Relaxed structures: Ta3Al2

Films of Ta3Al2 with (100) faces were cut to different thicknesses. Each has the bulk's composition, and bare surfaces. The in-plane lattice was held at the bulk's, and all atoms relaxed.

The (100) surface of Ta3Al2 (P4/mbm), 6.9 Å film, relaxed in r2SCAN:
10
Lattice="6.9406 0 0 0 3.4779 0 0 0 18.8685" pbc="T T F"
Al 0.803 0 6.603
Ta 5.501 1.739 6.716
Ta 3.575 0 7.753
Al 6.162 0 8.599
Ta 1.31 1.739 8.814
Ta 4.781 1.739 10.054
Al 2.691 0 10.27
Ta 0.105 0 11.116
Ta 2.03 1.739 12.152
Al 4.274 0 12.265

The (100) surface of Ta3Al2 (P4/mbm), 6.9 Å film, relaxed in PBEsol:
10
Lattice="6.9146 0 0 0 3.4622 0 0 0 18.8685" pbc="T T F"
Al 0.809 0 6.587
Ta 5.455 1.731 6.736
Ta 3.551 0 7.77
Al 6.15 0 8.593
Ta 1.321 1.731 8.819
Ta 4.779 1.731 10.05
Al 2.693 0 10.276
Ta 0.094 0 11.098
Ta 1.998 1.731 12.133
Al 4.266 0 12.282

The (100) surface of Ta3Al2 (P4/mbm), 13.8 Å film, relaxed in r2SCAN:
20
Lattice="6.9406 0 0 0 3.4779 0 0 0 25.7831" pbc="T T F"
Al 0.77 0 6.578
Ta 5.456 1.739 6.693
Ta 3.548 0 7.741
Al 6.154 0 8.571
Ta 1.27 1.739 8.8
Ta 4.731 1.739 9.946
Al 2.612 0 10.276
Ta 0.031 0 11.158
Al 4.372 0 12.028
Ta 2.29 1.739 12.356
Ta 5.761 1.739 13.427
Al 0.901 0 13.755
Ta 3.501 0 14.625
Al 6.082 0 15.507
Ta 1.26 1.739 15.837
Ta 4.74 1.739 16.983
Al 2.684 0 17.212
Ta 0.077 0 18.042
Ta 1.985 1.739 19.09
Al 4.24 0 19.205

The (100) surface of Ta3Al2 (P4/mbm), 13.8 Å film, relaxed in PBEsol:
20
Lattice="6.9146 0 0 0 3.4622 0 0 0 25.7831" pbc="T T F"
Al 0.77 0 6.577
Ta 5.404 1.731 6.726
Ta 3.518 0 7.768
Al 6.138 0 8.584
Ta 1.278 1.731 8.812
Ta 4.72 1.731 9.957
Al 2.604 0 10.291
Ta 0.033 0 11.162
Al 4.362 0 12.034
Ta 2.289 1.731 12.362
Ta 5.747 1.731 13.421
Al 0.904 0 13.749
Ta 3.49 0 14.621
Al 6.062 0 15.492
Ta 1.263 1.731 15.826
Ta 4.735 1.731 16.971
Al 2.681 0 17.199
Ta 0.061 0 18.015
Ta 1.946 1.731 19.057
Al 4.227 0 19.206

The (100) surface of Ta3Al2 (P4/mbm), 17.3 Å film, relaxed in r2SCAN:
25
Lattice="6.9406 0 0 0 3.4779 0 0 0 29.2404" pbc="T T F"
Al 0.735 0 6.571
Ta 5.422 1.739 6.684
Ta 3.512 0 7.735
Al 6.12 0 8.563
Ta 1.237 1.739 8.788
Ta 4.7 1.739 9.939
Al 2.577 0 10.27
Ta 6.936 0 11.151
Al 4.335 0 12.022
Ta 2.257 1.739 12.353
Ta 5.726 1.739 13.415
Al 0.871 0 13.747
Ta 3.47 0 14.62
Al 6.069 0 15.493
Ta 1.214 1.739 15.825
Ta 4.683 1.739 16.887
Al 2.605 0 17.219
Ta 0.005 0 18.089
Al 4.363 0 18.97
Ta 2.24 1.739 19.301
Ta 5.703 1.739 20.452
Al 0.82 0 20.677
Ta 3.429 0 21.506
Ta 1.519 1.739 22.556
Al 6.205 0 22.67

The (100) surface of Ta3Al2 (P4/mbm), 17.3 Å film, relaxed in PBEsol:
25
Lattice="6.9146 0 0 0 3.4622 0 0 0 29.2404" pbc="T T F"
Al 0.733 0 6.576
Ta 5.368 1.731 6.723
Ta 3.48 0 7.767
Al 6.102 0 8.583
Ta 1.244 1.731 8.806
Ta 4.687 1.731 9.957
Al 2.567 0 10.292
Ta 6.908 0 11.162
Al 4.323 0 12.034
Ta 2.253 1.731 12.367
Ta 5.707 1.731 13.42
Al 0.87 0 13.749
Ta 3.457 0 14.62
Al 6.045 0 15.492
Ta 1.207 1.731 15.821
Ta 4.661 1.731 16.874
Al 2.591 0 17.207
Ta 0.006 0 18.078
Al 4.348 0 18.949
Ta 2.228 1.731 19.284
Ta 5.671 1.731 20.435
Al 0.813 0 20.658
Ta 3.434 0 21.473
Ta 1.546 1.731 22.517
Al 6.182 0 22.665
